Relaxed structures: TiSn3S4Te4

In TiSn3S4Te4, one Te atom in 8 (site 1 of 3) was replaced by Cl or I. All runs used one cell of 24 atoms, in which the atoms and the lattice relaxed.

TiSn3S4Te4 (Cm), relaxed in PBEsol:
{"group": "Cm", "cell": {"a": 13.076, "b": 7.587, "c": 7.658, "beta": 123.26}, "sites": [["S", "2a", 0.1095, 0.5, 0.8367], ["S", "2a", 0.1365, 0, 0.3864], ["S", "4b", 0.3781, 0.236, 0.3725], ["Sn", "2a", 0.3753, 0, 0.6217], ["Sn", "4b", 0.123, 0.2551, 0.6095], ["Te", "2a", 0.1166, 0.5, 0.3109], ["Te", "2a", 0.1195, 0, 0.8927], ["Te", "4b", 0.3854, 0.264, 0.908], ["Ti", "2a", 0.3697, 0, 0.1714]]}

TiSn3S4Te4 (Cm), relaxed in r2SCAN+rVV10+SOC:
{"group": "Cm", "cell": {"a": 13.282, "b": 7.745, "c": 7.667, "beta": 123.64}, "sites": [["S", "2a", 0.1099, 0.5, 0.8314], ["S", "2a", 0.139, 0, 0.3979], ["S", "4b", 0.3787, 0.2303, 0.3722], ["Sn", "2a", 0.3774, 0, 0.6248], ["Sn", "4b", 0.1258, 0.2547, 0.6132], ["Te", "2a", 0.1143, 0, 0.8791], ["Te", "2a", 0.1175, 0.5, 0.3224], ["Te", "4b", 0.384, 0.2584, 0.9045], ["Ti", "2a", 0.3646, 0, 0.1644]]}

Cl substituting for Te (site 1 of 3) in TiSn3S4Te4 (Cm), 1 in 8, relaxed in r2SCAN:
24
Lattice="0 -7.916 0 -2.2605 3.958 -6.4077 13.2726 0 0.1079" pbc="T T T"
Te 8.961 -3.958 -5.838
Te -1.131 -2.019 -5.751
Te -1.131 2.019 -5.751
Te 5.444 -1.926 -5.634
Te 5.444 1.926 -5.634
Te 2.331 0 -5.488
S 8.781 0 -5.273
S 2.19 -3.958 -5.227
Sn 7.794 -2.075 -4.031
Sn 7.794 2.075 -4.031
Sn 4.367 -3.958 -3.866
Sn 1.023 -2.034 -3.855
Sn 11.004 0 -3.929
Sn 1.023 2.034 -3.855
S 6.648 -3.958 -2.535
S -0.121 0 -2.544
S 9.727 -6.158 -2.323
S 3.252 -5.732 -2.269
S 3.252 -2.184 -2.269
S 9.727 -1.758 -2.323
Cl 6.732 0 -2.152
Te -0.135 -3.958 -2.04
Ti 8.85 0 -0.971
Ti 2.524 -3.958 -0.933

Cl substituting for Te (site 1 of 3) in TiSn3S4Te4 (Cm), 1 in 8, relaxed in PBEsol:
24
Lattice="0 -7.7054 0 -2.2434 3.8527 -6.3147 13.1826 0 0.1026" pbc="T T T"
Te 8.938 -3.853 -5.803
Te -1.143 -1.991 -5.697
Te -1.143 1.991 -5.697
Te 5.382 -1.844 -5.61
Te 5.382 1.844 -5.61
Te 2.367 0 -5.459
S 8.758 0 -5.275
S 2.189 -3.853 -5.197
Sn 7.721 -2.009 -3.977
Sn 7.721 2.009 -3.977
Sn 4.339 -3.853 -3.804
Sn 1.018 -1.97 -3.793
Sn 10.897 0 -3.814
Sn 1.018 1.97 -3.793
S 6.533 -3.853 -2.426
S -0.137 0 -2.416
S 9.686 -5.936 -2.253
S 9.686 -1.769 -2.253
S 3.216 -5.644 -2.217
S 3.216 -2.061 -2.217
Cl 6.726 0 -2.171
Te -0.155 -3.853 -1.926
Ti 8.839 0 -0.959
Ti 2.543 -3.853 -0.932

Cl substituting for Te (site 1 of 3) in TiSn3S4Te4 (Cm), 1 in 8, relaxed in r2SCAN+rVV10+SOC:
24
Lattice="0 -7.7988 0 -2.2407 3.8994 -6.3502 13.2061 0 0.0893" pbc="T T T"
Te 8.937 -3.899 -5.797
Te -1.135 -2.003 -5.702
Te -1.135 2.003 -5.702
Te 5.413 -1.878 -5.614
Te 5.413 1.878 -5.614
Te 2.338 0 -5.499
S 8.758 0 -5.271
S 2.196 -3.899 -5.222
Sn 7.749 -2.031 -3.991
Sn 7.749 2.031 -3.991
Sn 10.938 0 -3.865
Sn 4.359 -3.899 -3.84
Sn 1.04 -1.994 -3.831
Sn 1.04 1.994 -3.831
S 6.586 -3.899 -2.473
S -0.089 0 -2.48
S 9.703 -6.034 -2.29
S 3.242 -5.692 -2.252
S 3.242 -2.107 -2.252
S 9.703 -1.765 -2.29
Cl 6.7 0 -2.17
Te -0.173 -3.899 -2.026
Ti 2.492 -3.899 -0.963
Ti 8.829 0 -0.956

I substituting for Te (site 1 of 3) in TiSn3S4Te4 (Cm), 1 in 8, relaxed in r2SCAN:
24
Lattice="0 -7.9199 0 -2.324 3.96 -6.498 13.3156 0 0.2211" pbc="T T T"
Te -1.164 -2.015 -5.828
Te -1.164 2.015 -5.828
Te 8.994 -3.96 -5.741
Te 5.468 -1.939 -5.684
Te 5.468 1.939 -5.684
Te 2.287 0 -5.559
S 2.159 -3.96 -5.254
S 8.793 0 -5.236
Sn 7.745 -2.041 -3.971
Sn 7.745 2.041 -3.971
Sn 4.353 -3.96 -3.908
Sn 0.977 -2.032 -3.906
Sn 11.003 0 -3.885
Sn 0.977 2.032 -3.906
S -0.163 0 -2.602
S 6.611 -3.96 -2.526
S 9.748 -6.166 -2.285
S 3.223 -5.726 -2.313
S 3.223 -2.194 -2.313
S 9.748 -1.754 -2.285
Te -0.131 -3.96 -2.057
I 6.416 0 -2.019
Ti 2.545 -3.96 -0.941
Ti 9.076 0 -0.838

I substituting for Te (site 1 of 3) in TiSn3S4Te4 (Cm), 1 in 8, relaxed in PBEsol:
24
Lattice="0 -7.6895 0 -2.3127 3.8447 -6.4245 13.2137 0 0.2318" pbc="T T T"
Te -1.158 -1.998 -5.778
Te -1.158 1.998 -5.778
Te 8.95 -3.845 -5.737
Te 5.393 -1.84 -5.658
Te 5.393 1.84 -5.658
Te 2.298 0 -5.55
S 2.16 -3.845 -5.232
S 8.761 0 -5.239
Sn 7.669 -1.983 -3.94
Sn 7.669 1.983 -3.94
Sn 4.31 -3.845 -3.843
Sn 0.968 -1.967 -3.837
Sn 10.896 0 -3.779
Sn 0.968 1.967 -3.837
S -0.195 0 -2.479
S 6.486 -3.845 -2.429
S 3.191 -5.632 -2.265
S 3.191 -2.058 -2.265
S 9.685 -5.926 -2.221
S 9.685 -1.763 -2.221
I 6.373 0 -1.98
Te -0.137 -3.845 -1.928
Ti 2.56 -3.845 -0.946
Ti 9.014 0 -0.852

I substituting for Te (site 1 of 3) in TiSn3S4Te4 (Cm), 1 in 8, relaxed in r2SCAN+rVV10+SOC:
24
Lattice="0 -7.8131 0 -2.3015 3.9066 -6.4389 13.2428 0 0.199" pbc="T T T"
Te -1.161 -2.004 -5.776
Te -1.161 2.004 -5.776
Te 8.964 -3.907 -5.726
Te 5.437 -1.89 -5.655
Te 5.437 1.89 -5.655
Te 2.296 0 -5.562
S 2.165 -3.907 -5.245
S 8.769 0 -5.236
Sn 4.344 -3.907 -3.881
Sn 0.996 -1.997 -3.874
Sn 7.714 -2.013 -3.947
Sn 0.996 1.997 -3.874
Sn 7.714 2.013 -3.947
Sn 10.942 0 -3.832
S 6.556 -3.907 -2.472
S -0.136 0 -2.536
S 9.719 -6.051 -2.257
S 3.209 -5.689 -2.295
S 3.209 -2.124 -2.295
S 9.719 -1.762 -2.257
Te -0.167 -3.907 -2.037
I 6.36 0 -2.013
Ti 2.516 -3.907 -0.959
Ti 9.011 0 -0.845
